Re2STe3 (P-3m1)

Re2STe3 was modelled from Mo2STe3 (P-3m1; itself made from MoTe2 by substitution) by replacing Mo by Re.

How was it computed?
Structure relaxed by rev-vdW-DF2 in the program VASP. Relaxed separately: LDA (GPAW).

Computing times, on virtual CPUs of a shared server
Method | k-points | One run
rev-vdW-DF2 (VASP) | 11×11×1 | not given
LDA (GPAW) | 11×11×1 | 3.1 min on 2 CPUs
r2SCAN (GPAW) | 11×11×1 | 6.3 min on 6 CPUs
HSEsol (VASP) | 6×6×1 | not given
One run is the wall time to compute the 12-atom cell from scratch, at fixed geometry with those k-points, plus any analysis of its bands, orbitals and charges, which differs between methods.

A machine-learned potential finds that this structure, once disturbed, distorts and gains at least 90 meV per atom. The density of states is a broadened average over interpolated bands, and can be 20% or more from the value at the Fermi level itself. The formation energy's elemental references include the S8 molecule.

Where are the atoms?
The crystal is trigonal (P-3m1). Its primitive cell in fractional coordinates:
a, b, c = 3.409, 3.409, 27.018 Å; α, β, γ = 90°, 90°, 120°
S 0.6667 0.3333 0.3158
S 0.3333 0.6667 0.6842
Re 0.3333 0.6667 0.8686
Re 0.6667 0.3333 0.1314
Re 0.3333 0.6667 0.3661
Re 0.6667 0.3333 0.6339
Te 0.3333 0.6667 0.0618
Te 0.6667 0.3333 0.7997
Te 0.6667 0.3333 0.9382
Te 0.3333 0.6667 0.2003
Te 0.3333 0.6667 0.5622
Te 0.6667 0.3333 0.4378

What does the calculation predict?
Property | Method and value
Formation energy (eV/atom) | rev-vdW-DF2 gives 0.101, LDA gives 0.038
Volume per atom (Å³) | rev-vdW-DF2 gives 22.65, LDA gives 21.07
Density of states within 0.4 eV of E_F (states/eV per atom) | rev-vdW-DF2 gives 0.85, LDA gives 0.71

It has no band gap in rev-vdW-DF2, and the states at the Fermi level are mainly Re d.

What is known of its stability?
In rev-vdW-DF2 it is unstable against its elements.